Relaxed structures: C14H14Cl2N2OZn

In C14H14Cl2N2OZn, every Cl atom was replaced by F, Br or I. Each began in the structure of C14H14Cl2N2OZn, and the atoms and the lattice relaxed within its symmetry.

C14H14Cl2N2OZn (P-1), relaxed in r2SCAN+D3(BJ)-ATM:
{"group": "P-1", "cell": {"a": 7.73, "b": 9.074, "c": 10.438, "alpha": 94.95, "beta": 93.02, "gamma": 94.5}, "sites": [["C", "2i", 0.1833, 0.8074, 0.9328], ["C", "2i", 0.1842, 0.391, 0.2431], ["C", "2i", 0.1903, 0.2981, 0.3412], ["C", "2i", 0.198, 0.8851, 0.824], ["C", "2i", 0.2085, 0.5711, 0.0316], ["C", "2i", 0.2187, 0.6597, 0.9227], ["C", "2i", 0.2415, 0.3451, 0.122], ["C", "2i", 0.2485, 0.8149, 0.7109], ["C", "2i", 0.2525, 0.1576, 0.3227], ["C", "2i", 0.2558, 0.0573, 0.4292], ["C", "2i", 0.2815, 0.6648, 0.7086], ["C", "2i", 0.3035, 0.2049, 0.1024], ["C", "2i", 0.3089, 0.1129, 0.2016], ["C", "2i", 0.3598, 0.6551, 0.4916], ["Cl", "2i", 0.0339, 0.2456, 0.7324], ["Cl", "2i", 0.4954, 0.7531, 0.2185], ["H", "2i", 0.1335, 0.4983, 0.2611], ["H", "2i", 0.1348, 0.9853, 0.424], ["H", "2i", 0.1445, 0.8579, 0.0233], ["H", "2i", 0.1463, 0.3346, 0.4349], ["H", "2i", 0.1692, 0.0002, 0.826], ["H", "2i", 0.1732, 0.6261, 0.1217], ["H", "2i", 0.2392, 0.6912, 0.4505], ["H", "2i", 0.2608, 0.8741, 0.6262], ["H", "2i", 0.2688, 0.12, 0.5236], ["H", "2i", 0.3514, 0.1705, 0.0096], ["H", "2i", 0.3604, 0.0056, 0.186], ["H", "2i", 0.3613, 0.9846, 0.4196], ["H", "2i", 0.4092, 0.5723, 0.4253], ["H", "2i", 0.4569, 0.7488, 0.5119], ["N", "2i", 0.2425, 0.4339, 0.018], ["N", "2i", 0.2659, 0.59, 0.8121], ["O", "2i", 0.3291, 0.5831, 0.6066], ["Zn", "2i", 0.2766, 0.3678, 0.8254]]}

C14H14F2N2OZn (P-1), relaxed in rVV10:
{"group": "P-1", "cell": {"a": 7.424, "b": 8.759, "c": 9.921, "alpha": 80.81, "beta": 86.33, "gamma": 84.93}, "sites": [["C", "2i", 0.1606, 0.4154, 0.7544], ["C", "2i", 0.1631, 0.3174, 0.6568], ["C", "2i", 0.1723, 0.8529, 0.0553], ["C", "2i", 0.1797, 0.931, 0.1671], ["C", "2i", 0.2126, 0.6062, 0.9596], ["C", "2i", 0.2183, 0.6935, 0.0727], ["C", "2i", 0.2342, 0.8486, 0.291], ["C", "2i", 0.2424, 0.0598, 0.5753], ["C", "2i", 0.2483, 0.3642, 0.8771], ["C", "2i", 0.2494, 0.1667, 0.6788], ["C", "2i", 0.278, 0.6871, 0.3012], ["C", "2i", 0.3358, 0.2139, 0.9002], ["C", "2i", 0.337, 0.1168, 0.8015], ["C", "2i", 0.3553, 0.6702, 0.5339], ["F", "2i", 0.0966, 0.2673, 0.2687], ["F", "2i", 0.4824, 0.751, 0.7853], ["H", "2i", 0.0873, 0.5299, 0.7365], ["H", "2i", 0.096, 0.3574, 0.5613], ["H", "2i", 0.1276, 0.9866, 0.6019], ["H", "2i", 0.1337, 0.913, 0.9556], ["H", "2i", 0.1441, 0.0557, 0.1604], ["H", "2i", 0.1737, 0.6709, 0.8609], ["H", "2i", 0.2231, 0.1251, 0.4722], ["H", "2i", 0.2267, 0.7257, 0.5698], ["H", "2i", 0.2415, 0.9076, 0.3783], ["H", "2i", 0.3655, 0.9806, 0.5759], ["H", "2i", 0.4051, 0.1761, 0.9952], ["H", "2i", 0.4052, 0.5775, 0.6121], ["H", "2i", 0.4056, 0.0002, 0.818], ["H", "2i", 0.4572, 0.7545, 0.5068], ["N", "2i", 0.2523, 0.4573, 0.9807], ["N", "2i", 0.2701, 0.6116, 0.1946], ["O", "2i", 0.3284, 0.5949, 0.4165], ["Zn", "2i", 0.2998, 0.3741, 0.1875]]}

C14H14F2N2OZn (P-1), relaxed in r2SCAN+D3(BJ):
{"group": "P-1", "cell": {"a": 7.391, "b": 8.719, "c": 9.904, "alpha": 81.17, "beta": 86.82, "gamma": 85.65}, "sites": [["C", "2i", 0.1608, 0.4134, 0.757], ["C", "2i", 0.163, 0.3155, 0.6594], ["C", "2i", 0.1733, 0.8498, 0.0574], ["C", "2i", 0.1815, 0.928, 0.169], ["C", "2i", 0.2132, 0.604, 0.9614], ["C", "2i", 0.2191, 0.6914, 0.0743], ["C", "2i", 0.2365, 0.8463, 0.2919], ["C", "2i", 0.2416, 0.059, 0.5776], ["C", "2i", 0.2481, 0.3632, 0.8793], ["C", "2i", 0.2487, 0.1659, 0.6812], ["C", "2i", 0.2793, 0.6855, 0.3014], ["C", "2i", 0.3345, 0.214, 0.9023], ["C", "2i", 0.3355, 0.1168, 0.8037], ["C", "2i", 0.356, 0.6688, 0.5322], ["F", "2i", 0.0985, 0.2709, 0.2649], ["F", "2i", 0.486, 0.7465, 0.7855], ["H", "2i", 0.0882, 0.5269, 0.7393], ["H", "2i", 0.0966, 0.3548, 0.5641], ["H", "2i", 0.1272, 0.985, 0.6032], ["H", "2i", 0.1335, 0.909, 0.9584], ["H", "2i", 0.1463, 0.0519, 0.1626], ["H", "2i", 0.1739, 0.6676, 0.8632], ["H", "2i", 0.2226, 0.1238, 0.4755], ["H", "2i", 0.2286, 0.7235, 0.5681], ["H", "2i", 0.2448, 0.905, 0.3792], ["H", "2i", 0.3643, 0.9813, 0.5785], ["H", "2i", 0.4034, 0.001, 0.82], ["H", "2i", 0.4035, 0.1771, 0.997], ["H", "2i", 0.4054, 0.5768, 0.6098], ["H", "2i", 0.458, 0.7535, 0.5065], ["N", "2i", 0.2529, 0.4562, 0.9825], ["N", "2i", 0.2711, 0.6102, 0.195], ["O", "2i", 0.3285, 0.5945, 0.4156], ["Zn", "2i", 0.2997, 0.3755, 0.1865]]}

C14H14F2N2OZn (P-1), relaxed in r2SCAN+D3(BJ)-ATM:
{"group": "P-1", "cell": {"a": 7.461, "b": 8.738, "c": 9.912, "alpha": 81.04, "beta": 86.77, "gamma": 85.17}, "sites": [["C", "2i", 0.1592, 0.4129, 0.7573], ["C", "2i", 0.1619, 0.3149, 0.6601], ["C", "2i", 0.173, 0.85, 0.0555], ["C", "2i", 0.1809, 0.9279, 0.167], ["C", "2i", 0.2128, 0.604, 0.9603], ["C", "2i", 0.2187, 0.6915, 0.0728], ["C", "2i", 0.2349, 0.846, 0.2902], ["C", "2i", 0.2427, 0.0589, 0.5785], ["C", "2i", 0.2482, 0.3633, 0.8788], ["C", "2i", 0.2494, 0.166, 0.6815], ["C", "2i", 0.278, 0.6854, 0.2999], ["C", "2i", 0.3363, 0.2146, 0.9014], ["C", "2i", 0.3375, 0.1176, 0.8032], ["C", "2i", 0.3538, 0.6678, 0.5308], ["F", "2i", 0.1018, 0.2708, 0.2637], ["F", "2i", 0.4851, 0.7442, 0.7859], ["H", "2i", 0.085, 0.5259, 0.7399], ["H", "2i", 0.0941, 0.3536, 0.5654], ["H", "2i", 0.1292, 0.9862, 0.6041], ["H", "2i", 0.134, 0.9094, 0.9564], ["H", "2i", 0.146, 0.0519, 0.1603], ["H", "2i", 0.174, 0.6675, 0.862], ["H", "2i", 0.2242, 0.1234, 0.476], ["H", "2i", 0.2272, 0.723, 0.5664], ["H", "2i", 0.2425, 0.9046, 0.3774], ["H", "2i", 0.3641, 0.9801, 0.58], ["H", "2i", 0.4026, 0.5756, 0.6086], ["H", "2i", 0.4063, 0.1783, 0.9955], ["H", "2i", 0.4066, 0.0023, 0.8195], ["H", "2i", 0.4548, 0.7518, 0.5054], ["N", "2i", 0.2528, 0.4563, 0.9818], ["N", "2i", 0.2701, 0.6102, 0.1937], ["O", "2i", 0.3272, 0.5941, 0.414], ["Zn", "2i", 0.3002, 0.3757, 0.1858]]}

C14H14Br2N2OZn (P-1), relaxed in rVV10:
{"group": "P-1", "cell": {"a": 7.896, "b": 9.221, "c": 10.549, "alpha": 93.7, "beta": 92.95, "gamma": 96.27}, "sites": [["Br", "2i", 0.0178, 0.2353, 0.7261], ["Br", "2i", 0.4907, 0.7642, 0.2129], ["C", "2i", 0.1822, 0.801, 0.9264], ["C", "2i", 0.1845, 0.3922, 0.2478], ["C", "2i", 0.192, 0.3016, 0.3482], ["C", "2i", 0.1996, 0.8775, 0.8165], ["C", "2i", 0.2032, 0.5677, 0.0308], ["C", "2i", 0.2165, 0.6555, 0.9207], ["C", "2i", 0.2353, 0.3454, 0.127], ["C", "2i", 0.2497, 0.1628, 0.3323], ["C", "2i", 0.251, 0.8085, 0.7061], ["C", "2i", 0.2576, 0.0659, 0.4416], ["C", "2i", 0.2834, 0.661, 0.7078], ["C", "2i", 0.2915, 0.2063, 0.1099], ["C", "2i", 0.2986, 0.117, 0.2113], ["C", "2i", 0.3644, 0.6514, 0.4918], ["H", "2i", 0.1383, 0.9916, 0.4416], ["H", "2i", 0.1389, 0.4987, 0.2643], ["H", "2i", 0.1426, 0.851, 0.0148], ["H", "2i", 0.1536, 0.3392, 0.4417], ["H", "2i", 0.1645, 0.6212, 0.1182], ["H", "2i", 0.1717, 0.9907, 0.8156], ["H", "2i", 0.2456, 0.6841, 0.4495], ["H", "2i", 0.2645, 0.8667, 0.6203], ["H", "2i", 0.2742, 0.1295, 0.5339], ["H", "2i", 0.3339, 0.1704, 0.0174], ["H", "2i", 0.3457, 0.0107, 0.1969], ["H", "2i", 0.3618, 0.9966, 0.4321], ["H", "2i", 0.4135, 0.57, 0.4282], ["H", "2i", 0.4606, 0.7464, 0.5105], ["N", "2i", 0.2366, 0.4325, 0.0212], ["N", "2i", 0.2656, 0.5874, 0.8127], ["O", "2i", 0.3326, 0.5799, 0.6087], ["Zn", "2i", 0.2743, 0.3665, 0.83]]}

C14H14Br2N2OZn (P-1), relaxed in r2SCAN+D3(BJ)-ATM:
{"group": "P-1", "cell": {"a": 7.958, "b": 9.24, "c": 10.568, "alpha": 93.29, "beta": 93.56, "gamma": 95.97}, "sites": [["Br", "2i", 0.0207, 0.2379, 0.7328], ["Br", "2i", 0.493, 0.7562, 0.2132], ["C", "2i", 0.1844, 0.7964, 0.9233], ["C", "2i", 0.1867, 0.3904, 0.2427], ["C", "2i", 0.1939, 0.3001, 0.3424], ["C", "2i", 0.2029, 0.873, 0.8146], ["C", "2i", 0.2042, 0.5645, 0.0273], ["C", "2i", 0.217, 0.6518, 0.9178], ["C", "2i", 0.2364, 0.3442, 0.1233], ["C", "2i", 0.2502, 0.1621, 0.3273], ["C", "2i", 0.2536, 0.8048, 0.7057], ["C", "2i", 0.257, 0.0653, 0.436], ["C", "2i", 0.2835, 0.6579, 0.7077], ["C", "2i", 0.2914, 0.206, 0.1071], ["C", "2i", 0.2983, 0.1168, 0.2078], ["C", "2i", 0.3629, 0.649, 0.4951], ["H", "2i", 0.1378, 0.9947, 0.4364], ["H", "2i", 0.142, 0.4963, 0.2585], ["H", "2i", 0.1453, 0.8456, 0.0106], ["H", "2i", 0.1559, 0.337, 0.4346], ["H", "2i", 0.167, 0.6176, 0.1138], ["H", "2i", 0.1768, 0.9857, 0.8136], ["H", "2i", 0.2463, 0.6832, 0.4523], ["H", "2i", 0.2686, 0.8632, 0.6209], ["H", "2i", 0.2765, 0.128, 0.5273], ["H", "2i", 0.3329, 0.1709, 0.0156], ["H", "2i", 0.3442, 0.0111, 0.1943], ["H", "2i", 0.357, 0.9937, 0.4264], ["H", "2i", 0.41, 0.5682, 0.4321], ["H", "2i", 0.4588, 0.7419, 0.5139], ["N", "2i", 0.2376, 0.4307, 0.0181], ["N", "2i", 0.2648, 0.5842, 0.8114], ["O", "2i", 0.3314, 0.5782, 0.6102], ["Zn", "2i", 0.2734, 0.367, 0.8306]]}

C14H14I2N2OZn (P-1), relaxed in rVV10:
{"group": "P-1", "cell": {"a": 8.334, "b": 9.475, "c": 10.673, "alpha": 90.89, "beta": 94.27, "gamma": 97.42}, "sites": [["C", "2i", 0.1758, 0.7832, 0.9081], ["C", "2i", 0.1866, 0.3917, 0.249], ["C", "2i", 0.1941, 0.5579, 0.0235], ["C", "2i", 0.1967, 0.3052, 0.3529], ["C", "2i", 0.1988, 0.8581, 0.7976], ["C", "2i", 0.2087, 0.6424, 0.9109], ["C", "2i", 0.2294, 0.3447, 0.1312], ["C", "2i", 0.2504, 0.1706, 0.3438], ["C", "2i", 0.2532, 0.792, 0.6944], ["C", "2i", 0.2611, 0.0774, 0.4563], ["C", "2i", 0.2816, 0.2099, 0.1214], ["C", "2i", 0.283, 0.6492, 0.704], ["C", "2i", 0.2923, 0.1251, 0.2262], ["C", "2i", 0.3685, 0.6418, 0.495], ["H", "2i", 0.1347, 0.8316, 0.9912], ["H", "2i", 0.1441, 0.0106, 0.4649], ["H", "2i", 0.1454, 0.4954, 0.2603], ["H", "2i", 0.1547, 0.6094, 0.106], ["H", "2i", 0.1632, 0.3425, 0.4436], ["H", "2i", 0.1738, 0.968, 0.7913], ["H", "2i", 0.2571, 0.6739, 0.4489], ["H", "2i", 0.2721, 0.8492, 0.6082], ["H", "2i", 0.2905, 0.1398, 0.5445], ["H", "2i", 0.3175, 0.1734, 0.0314], ["H", "2i", 0.3356, 0.022, 0.2168], ["H", "2i", 0.3528, 0.005, 0.4463], ["H", "2i", 0.414, 0.563, 0.4361], ["H", "2i", 0.4617, 0.7341, 0.5126], ["I", "2i", 0.0029, 0.2247, 0.7278], ["I", "2i", 0.4875, 0.767, 0.1985], ["N", "2i", 0.2282, 0.4275, 0.0222], ["N", "2i", 0.2603, 0.5771, 0.8098], ["O", "2i", 0.3348, 0.5715, 0.6122], ["Zn", "2i", 0.2686, 0.3626, 0.8378]]}

C14H14I2N2OZn (P-1), relaxed in r2SCAN+D3(BJ):
{"group": "P-1", "cell": {"a": 8.366, "b": 9.479, "c": 10.674, "alpha": 90.76, "beta": 94.18, "gamma": 97.26}, "sites": [["C", "2i", 0.1768, 0.7796, 0.907], ["C", "2i", 0.189, 0.3909, 0.2449], ["C", "2i", 0.1932, 0.555, 0.0211], ["C", "2i", 0.1994, 0.3047, 0.3481], ["C", "2i", 0.1998, 0.8542, 0.7971], ["C", "2i", 0.2083, 0.6395, 0.9092], ["C", "2i", 0.2284, 0.3433, 0.1274], ["C", "2i", 0.2502, 0.1701, 0.3385], ["C", "2i", 0.2528, 0.7883, 0.6943], ["C", "2i", 0.2617, 0.0777, 0.4505], ["C", "2i", 0.2773, 0.2084, 0.1169], ["C", "2i", 0.2816, 0.6461, 0.7039], ["C", "2i", 0.2883, 0.1237, 0.221], ["C", "2i", 0.3657, 0.6386, 0.4973], ["H", "2i", 0.1368, 0.8276, 0.9898], ["H", "2i", 0.1467, 0.0108, 0.4587], ["H", "2i", 0.1503, 0.4947, 0.2569], ["H", "2i", 0.1547, 0.6062, 0.1033], ["H", "2i", 0.1685, 0.3422, 0.4386], ["H", "2i", 0.1761, 0.9637, 0.791], ["H", "2i", 0.2559, 0.6711, 0.4512], ["H", "2i", 0.2714, 0.8451, 0.6087], ["H", "2i", 0.2893, 0.1397, 0.5379], ["H", "2i", 0.3101, 0.1718, 0.0269], ["H", "2i", 0.3291, 0.0206, 0.2112], ["H", "2i", 0.3531, 0.0064, 0.4406], ["H", "2i", 0.4107, 0.5605, 0.4388], ["H", "2i", 0.4577, 0.7302, 0.5141], ["I", "2i", 0.0066, 0.2273, 0.7309], ["I", "2i", 0.4892, 0.7591, 0.1991], ["N", "2i", 0.227, 0.4257, 0.0191], ["N", "2i", 0.2588, 0.5744, 0.8088], ["O", "2i", 0.3322, 0.5695, 0.613], ["Zn", "2i", 0.2671, 0.3636, 0.8376]]}

C14H14I2N2OZn (P-1), relaxed in r2SCAN+D3(BJ)-ATM:
{"group": "P-1", "cell": {"a": 8.424, "b": 9.502, "c": 10.697, "alpha": 90.93, "beta": 94.55, "gamma": 96.84}, "sites": [["C", "2i", 0.1765, 0.7798, 0.9066], ["C", "2i", 0.1891, 0.3915, 0.2427], ["C", "2i", 0.1938, 0.5559, 0.0199], ["C", "2i", 0.1991, 0.8542, 0.7973], ["C", "2i", 0.1995, 0.3052, 0.3453], ["C", "2i", 0.2079, 0.64, 0.9084], ["C", "2i", 0.2289, 0.3443, 0.1256], ["C", "2i", 0.2505, 0.1708, 0.3356], ["C", "2i", 0.2518, 0.7885, 0.6948], ["C", "2i", 0.2618, 0.0785, 0.4473], ["C", "2i", 0.2778, 0.2095, 0.1148], ["C", "2i", 0.2802, 0.6463, 0.7038], ["C", "2i", 0.2889, 0.1247, 0.2185], ["C", "2i", 0.3651, 0.6391, 0.4982], ["H", "2i", 0.1367, 0.8276, 0.9892], ["H", "2i", 0.147, 0.0135, 0.4555], ["H", "2i", 0.15, 0.495, 0.255], ["H", "2i", 0.1562, 0.6073, 0.102], ["H", "2i", 0.1684, 0.3426, 0.4356], ["H", "2i", 0.1752, 0.9636, 0.7915], ["H", "2i", 0.2569, 0.6733, 0.4515], ["H", "2i", 0.2701, 0.8453, 0.6096], ["H", "2i", 0.2907, 0.1404, 0.5345], ["H", "2i", 0.3109, 0.1731, 0.0251], ["H", "2i", 0.3295, 0.0215, 0.2086], ["H", "2i", 0.3516, 0.0059, 0.4374], ["H", "2i", 0.4091, 0.5607, 0.4396], ["H", "2i", 0.4574, 0.7291, 0.5166], ["I", "2i", 0.0082, 0.2275, 0.7311], ["I", "2i", 0.4901, 0.7578, 0.2009], ["N", "2i", 0.2274, 0.4268, 0.0178], ["N", "2i", 0.2579, 0.5749, 0.8082], ["O", "2i", 0.3304, 0.5697, 0.613], ["Zn", "2i", 0.267, 0.3642, 0.8364]]}
